Relaxed structures: La2TaNbO8

In La2TaNbO8, a fraction x of the La atoms was replaced by Y. Every composition used one cell of 24 atoms with 4 of these sites, and the atoms and the lattice relaxed.

La3YTa2Nb2O16 (C2), relaxed in PBEsol (Quantum ESPRESSO):
{"group": "C2", "cell": {"a": 7.854, "b": 11.251, "c": 7.152, "beta": 94.16}, "sites": [["La", "2a", 0, 0.8678, 0], ["La", "4c", 0.2493, 0.1313, 0.2531], ["Nb", "2a", 0, 0.3986, 0], ["Nb", "2b", 0, 0.9, 0.5], ["O", "4c", 0.0247, 0.5317, 0.274], ["O", "4c", 0.0264, 0.0295, 0.7564], ["O", "4c", 0.0403, 0.2983, 0.2029], ["O", "4c", 0.0413, 0.7921, 0.6934], ["O", "4c", 0.1964, 0.2083, 0.5565], ["O", "4c", 0.2087, 0.7065, 0.057], ["O", "4c", 0.2213, 0.4714, 0.9967], ["O", "4c", 0.2289, 0.9648, 0.4911], ["Ta", "4c", 0.2486, 0.5984, 0.2532], ["Y", "2b", 0, 0.3693, 0.5]]}

LaYTaNbO8 (C2), relaxed in r2SCAN (VASP):
{"group": "C2", "cell": {"a": 7.163, "b": 11.22, "c": 5.137, "beta": 130.55}, "sites": [["La", "2b", 0, 0.1309, 0.5], ["Nb", "2a", 0, 0.3964, 0], ["O", "4c", 0.1421, 0.7097, 0.397], ["O", "4c", 0.1644, 0.2957, 0.9246], ["O", "4c", 0.2328, 0.466, 0.4511], ["O", "4c", 0.2455, 0.53, 0.9472], ["Ta", "2b", 0, 0.6006, 0.5], ["Y", "2a", 0, 0.8694, 0]]}

LaY3Ta2Nb2O16 (C2), relaxed in PBEsol (Quantum ESPRESSO):
{"group": "C2", "cell": {"a": 7.701, "b": 11.008, "c": 7.035, "beta": 93.1}, "sites": [["La", "2b", 0, 0.8814, 0.5], ["Nb", "4c", 0.2484, 0.1466, 0.7535], ["O", "4c", 0.0208, 0.2174, 0.7676], ["O", "4c", 0.0218, 0.7188, 0.2506], ["O", "4c", 0.0476, 0.4576, 0.7035], ["O", "4c", 0.0481, 0.9635, 0.1935], ["O", "4c", 0.2018, 0.5412, 0.0468], ["O", "4c", 0.2163, 0.0431, 0.5475], ["O", "4c", 0.2236, 0.2771, 0.4841], ["O", "4c", 0.2319, 0.7837, 0.9807], ["Ta", "2a", 0, 0.8501, 0], ["Ta", "2b", 0, 0.3524, 0.5], ["Y", "2a", 0, 0.3798, 0], ["Y", "4c", 0.2497, 0.6194, 0.7531]]}
